Relaxed structures: TbSe

Films of TbSe with (110) faces were cut to different thicknesses. Each has the bulk's composition, and bare surfaces. The in-plane lattice was held at the bulk's, and all atoms relaxed.

TbSe (Fm-3m), spin-polarized, relaxed in PBEsol (VASP):
{"group": "Fm-3m", "cell": {"a": 5.74}, "sites": [["Se", "4a", 0, 0, 0], ["Tb", "4b", 0, 0, 0.5]]}

The (110) surface of TbSe (Fm-3m), 4.1 Å film, spin-polarized, relaxed in PBEsol (VASP):
4
Lattice="5.7396 0 0 0 4.0585 0 0 0 15.0292" pbc="T T F"
Se 2.87 2.029 6.323
Tb 0 2.029 6.825
Tb 2.87 0 8.204
Se 0 0 8.707
